Relaxed structures: SnSi4C5

Biaxial strain was applied to SnSi4C5 in the (100) plane. Positive strain is tensile. Indices refer to the conventional cell of the ordered crystal (I-4m2). The atoms and the rest of the lattice relaxed, so that the only stress is the imposed one.

SnSi4C5 (I-4m2), -1.5% biaxial strain in the (100) plane, relaxed in PBE (VASP):
{"group": "Imm2", "cell": {"a": 3.14, "b": 3.205, "c": 22.354}, "sites": [["C", "2a", 0, 0, 0.187], ["C", "2a", 0, 0, 0.4053], ["C", "2a", 0, 0, 0.5943], ["C", "2a", 0, 0, 0.8125], ["C", "2a", 0, 0, 0.9998], ["Si", "2b", 0, 0.5, 0.142], ["Si", "2b", 0, 0.5, 0.3584], ["Si", "2b", 0, 0.5, 0.5474], ["Si", "2b", 0, 0.5, 0.953], ["Sn", "2b", 0, 0.5, 0.7504]]}

SnSi4C5 (I-4m2), -0.75% biaxial strain in the (100) plane, relaxed in PBE (VASP):
{"group": "Imm2", "cell": {"a": 3.164, "b": 3.196, "c": 22.524}, "sites": [["C", "2a", 0, 0, 0.1872], ["C", "2a", 0, 0, 0.4054], ["C", "2a", 0, 0, 0.5944], ["C", "2a", 0, 0, 0.8125], ["C", "2a", 0, 0, 0.9999], ["Si", "2b", 0, 0.5, 0.1419], ["Si", "2b", 0, 0.5, 0.3582], ["Si", "2b", 0, 0.5, 0.5473], ["Si", "2b", 0, 0.5, 0.9528], ["Sn", "2b", 0, 0.5, 0.7502]]}

SnSi4C5 (I-4m2), +0.75% biaxial strain in the (100) plane, relaxed in PBE (VASP):
{"group": "Imm2", "cell": {"a": 3.18, "b": 3.212, "c": 22.865}, "sites": [["C", "2a", 0, 0, 0.1874], ["C", "2a", 0, 0, 0.4053], ["C", "2a", 0, 0, 0.5945], ["C", "2a", 0, 0, 0.8124], ["C", "2a", 0, 0, 0.9999], ["Si", "2b", 0, 0.5, 0.1421], ["Si", "2b", 0, 0.5, 0.3581], ["Si", "2b", 0, 0.5, 0.5474], ["Si", "2b", 0, 0.5, 0.9528], ["Sn", "2b", 0, 0.5, 0.7502]]}

SnSi4C5 (I-4m2), +1.5% biaxial strain in the (100) plane, relaxed in PBE (VASP):
{"group": "Imm2", "cell": {"a": 3.173, "b": 3.236, "c": 23.035}, "sites": [["C", "2a", 0, 0, 0.1873], ["C", "2a", 0, 0, 0.4052], ["C", "2a", 0, 0, 0.5945], ["C", "2a", 0, 0, 0.8123], ["C", "2a", 0, 0, 0.9999], ["Si", "2b", 0, 0.5, 0.1422], ["Si", "2b", 0, 0.5, 0.3581], ["Si", "2b", 0, 0.5, 0.5474], ["Si", "2b", 0, 0.5, 0.9528], ["Sn", "2b", 0, 0.5, 0.7503]]}

SnSi4C5 (I-4m2), +1.5% biaxial strain in the (100) plane, other dimensions held, relaxed in PBE (VASP):
{"group": "Imm2", "cell": {"a": 3.188, "b": 3.236, "c": 23.035}, "sites": [["C", "2a", 0, 0, 0.1874], ["C", "2a", 0, 0, 0.4053], ["C", "2a", 0, 0, 0.5945], ["C", "2a", 0, 0, 0.8123], ["C", "2a", 0, 0, 0.9999], ["Si", "2b", 0, 0.5, 0.1421], ["Si", "2b", 0, 0.5, 0.358], ["Si", "2b", 0, 0.5, 0.5474], ["Si", "2b", 0, 0.5, 0.9528], ["Sn", "2b", 0, 0.5, 0.7502]]}
